Relaxed structures: Hf3Zr2N5

In Hf3Zr2N5, one Zr atom in 6 was replaced by Ti, Sn or W. All runs used one cell of 30 atoms, in which the atoms and the lattice relaxed.

Hf3Zr2N5 (C2/m), relaxed in r2SCAN:
{"group": "C2/m", "cell": {"a": 5.566, "b": 3.219, "c": 13.275, "beta": 98.07}, "sites": [["Hf", "2d", 0, 0.5, 0.5], ["Hf", "4i", 0.1005, 0, 0.3014], ["N", "2a", 0, 0, 0], ["N", "4i", 0.0982, 0.5, 0.7947], ["N", "4i", 0.1998, 0, 0.5992], ["Zr", "4i", 0.2002, 0.5, 0.1007]]}

Hf3Zr2N5 (C2/m), relaxed in PBEsol:
{"group": "C2/m", "cell": {"a": 5.531, "b": 3.2, "c": 13.19, "beta": 98.05}, "sites": [["Hf", "2d", 0, 0.5, 0.5], ["Hf", "4i", 0.1004, 0, 0.3012], ["N", "2a", 0, 0, 0], ["N", "4i", 0.0985, 0.5, 0.7956], ["N", "4i", 0.1998, 0, 0.5992], ["Zr", "4i", 0.2002, 0.5, 0.1006]]}

Ti substituting for Zr in Hf3Zr2N5 (C2/m), 1 in 6, relaxed in r2SCAN:
30
Lattice="-0.0039 -5.5502 -0.0006 -4.8047 -2.7785 0.0006 1.6026 -0.9252 -13.0837" pbc="T T T"
N -1.632 -6.461 -13.039
N -3.202 -3.74 -13.034
N 0.031 -3.683 -13.035
Ti -3.2 -5.555 -11.778
Zr -0.002 -5.551 -11.767
Zr -1.601 -2.777 -11.767
N -3.205 -7.373 -10.442
N -1.629 -4.643 -10.442
N 0.026 -1.866 -10.44
Hf -1.616 -6.471 -9.168
Hf -3.202 -3.715 -9.168
Hf 0.009 -3.696 -9.169
N -3.205 -5.553 -7.865
N -0.003 -5.551 -7.86
N -1.602 -2.776 -7.86
Hf -3.206 -7.4 -6.552
Hf -1.606 -4.628 -6.552
Hf 0.003 -1.853 -6.556
N -1.605 -6.477 -5.243
N -3.203 -3.702 -5.243
N -0.002 -3.701 -5.244
Hf -3.209 -5.551 -3.93
Hf -0.003 -5.553 -3.935
Hf -1.6 -2.775 -3.935
N -3.207 -7.402 -2.668
N -1.604 -4.627 -2.668
N -0.001 -1.85 -2.661
Zr -1.595 -6.482 -1.287
Zr -3.212 -3.707 -1.286
Zr -0.003 -3.691 -1.287

Ti substituting for Zr in Hf3Zr2N5 (C2/m), 1 in 6, relaxed in PBEsol:
30
Lattice="-0.0046 -5.5165 -0.0001 -4.7751 -2.7623 0.0001 1.5904 -0.9182 -13.0014" pbc="T T T"
N -1.629 -6.418 -12.955
N -3.184 -3.72 -12.954
N 0.031 -3.658 -12.954
Ti -3.184 -5.52 -11.704
Zr -0.005 -5.517 -11.693
Zr -1.593 -2.76 -11.693
N -3.188 -7.323 -10.389
N -1.625 -4.616 -10.389
N 0.029 -1.856 -10.388
Hf -1.604 -6.432 -9.114
Hf -3.184 -3.689 -9.114
Hf 0.005 -3.674 -9.114
N -3.187 -5.519 -7.817
N -0.005 -5.517 -7.812
N -1.593 -2.759 -7.811
Hf -3.188 -7.356 -6.511
Hf -1.597 -4.6 -6.511
Hf 0.001 -1.84 -6.513
N -1.596 -6.437 -5.209
N -3.185 -3.68 -5.209
N -0.003 -3.678 -5.21
Hf -3.189 -5.518 -3.904
Hf -0.005 -5.518 -3.907
Hf -1.592 -2.758 -3.907
N -3.188 -7.358 -2.639
N -1.595 -4.598 -2.639
N -0.002 -1.839 -2.631
Zr -1.59 -6.441 -1.277
Zr -3.191 -3.684 -1.278
Zr -0.003 -3.671 -1.278

Sn substituting for Zr in Hf3Zr2N5 (C2/m), 1 in 6, relaxed in r2SCAN:
30
Lattice="-0.0014 -5.5835 0.0037 -4.8348 -2.793 -0.0037 1.596 -0.9215 -13.3102" pbc="T T T"
Sn -3.238 -5.576 -12.009
Zr -0.013 -5.574 -11.969
Zr -1.626 -2.786 -11.973
N -3.231 -7.467 -10.488
N -1.598 -4.637 -10.488
N -0.037 -1.84 -10.483
Hf -1.65 -6.493 -9.242
Hf -3.231 -3.746 -9.244
Hf 0.015 -3.705 -9.24
N -3.229 -5.581 -7.925
N -0.01 -5.577 -7.945
N -1.622 -2.788 -7.949
Hf -3.23 -7.438 -6.637
Hf -1.622 -4.652 -6.637
Hf -0.003 -1.86 -6.646
N -1.621 -6.51 -5.332
N -3.229 -3.721 -5.337
N -0.006 -3.719 -5.333
Hf -3.23 -5.581 -4.015
Hf -0.007 -5.58 -4.025
Hf -1.618 -2.789 -4.029
N -3.228 -7.444 -2.756
N -1.615 -4.652 -2.756
N -0.006 -1.858 -2.789
Zr -1.587 -6.53 -1.399
Zr -3.253 -3.733 -1.404
Zr -0.007 -3.692 -1.401
N -3.213 -5.591 -0.079
N -0.005 -5.568 -0.073
N -1.628 -2.797 -0.077

Sn substituting for Zr in Hf3Zr2N5 (C2/m), 1 in 6, relaxed in PBEsol:
30
Lattice="-0.0013 -5.5515 0.0027 -4.8071 -2.7769 -0.0027 1.5906 -0.9183 -13.1589" pbc="T T T"
Sn -3.217 -5.546 -11.854
Zr -0.011 -5.544 -11.834
Zr -1.614 -2.772 -11.836
N -3.213 -7.395 -10.428
N -1.614 -4.625 -10.428
N -0.005 -1.848 -10.424
Hf -1.631 -6.461 -9.144
Hf -3.209 -3.717 -9.145
Hf 0.011 -3.69 -9.143
N -0.007 -5.547 -7.867
N -1.61 -2.773 -7.87
N -3.21 -5.55 -7.85
Hf -3.211 -7.403 -6.575
Hf -1.605 -4.622 -6.575
Hf -0.007 -1.847 -6.581
N -1.609 -6.474 -5.272
N -3.211 -3.702 -5.275
N -0.004 -3.696 -5.272
Hf -3.207 -5.552 -3.961
Hf -0.005 -5.545 -3.966
Hf -1.611 -2.776 -3.969
N -3.209 -7.401 -2.709
N -1.606 -4.625 -2.709
N -0.004 -1.848 -2.73
Zr -1.585 -6.488 -1.376
Zr -3.226 -3.707 -1.379
Zr -0.006 -3.68 -1.377
N -3.218 -5.545 -0.034
N -1.595 -2.77 -0.032
N -0.002 -0.01 -0.032

W substituting for Zr in Hf3Zr2N5 (C2/m), 1 in 6, relaxed in r2SCAN:
30
Lattice="-0.0002 -5.5495 -0.0014 -4.8059 -2.7749 0.0014 1.6075 -0.9281 -13.0989" pbc="T T T"
N -3.193 -3.734 -13.054
N 0.035 -3.693 -13.055
N -1.621 -6.464 -13.04
Zr 0.017 -5.557 -11.818
Zr -1.587 -2.785 -11.817
W -3.224 -5.538 -11.623
N -3.197 -7.451 -10.438
N -1.554 -4.606 -10.438
N -0.053 -1.819 -10.423
Hf -1.631 -6.458 -9.201
Hf -3.202 -3.733 -9.192
Hf 0.03 -3.685 -9.194
N -3.198 -5.553 -7.888
N -0.001 -5.549 -7.88
N -1.603 -2.775 -7.879
Hf -3.204 -7.379 -6.557
Hf -1.62 -4.635 -6.557
Hf 0.017 -1.859 -6.568
N -1.599 -6.476 -5.25
N -0.003 -3.707 -5.251
N -3.199 -3.694 -5.249
Hf 0.002 -5.56 -3.94
Hf -3.207 -5.548 -3.93
Hf -1.592 -2.772 -3.938
N -3.2 -7.399 -2.668
N -1.6 -4.628 -2.668
N 0.005 -1.853 -2.702
Zr -1.558 -6.5 -1.307
Zr -3.239 -3.729 -1.303
Zr 0.008 -3.655 -1.305

W substituting for Zr in Hf3Zr2N5 (C2/m), 1 in 6, relaxed in PBEsol:
30
Lattice="0.0004 -5.5123 0.0001 -4.7739 -2.7558 -0.0001 1.5912 -0.9187 -13.0148" pbc="T T T"
N -1.607 -6.422 -12.971
N -3.181 -3.693 -12.978
N 0.017 -3.667 -12.978
W -3.196 -5.504 -11.659
Zr 0.006 -5.514 -11.719
Zr -1.587 -2.76 -11.719
N -3.18 -7.354 -10.389
N -1.586 -4.593 -10.389
N -0.012 -1.83 -10.379
Hf -1.61 -6.42 -9.126
Hf -3.182 -3.693 -9.123
Hf 0.016 -3.666 -9.123
N -3.181 -5.513 -7.835
N -0.001 -5.512 -7.824
N -1.593 -2.755 -7.824
Hf -3.184 -7.334 -6.516
Hf -1.605 -4.6 -6.516
Hf 0.011 -1.844 -6.528
N -1.591 -6.431 -5.215
N -3.181 -3.67 -5.214
N -0.003 -3.678 -5.214
Hf -3.189 -5.508 -3.899
Hf 0.001 -5.523 -3.909
Hf -1.582 -2.751 -3.909
N -3.181 -7.348 -2.636
N -1.592 -4.595 -2.636
N 0.002 -1.838 -2.646
Zr -1.563 -6.447 -1.29
Zr -3.205 -3.69 -1.289
Zr 0.002 -3.648 -1.289
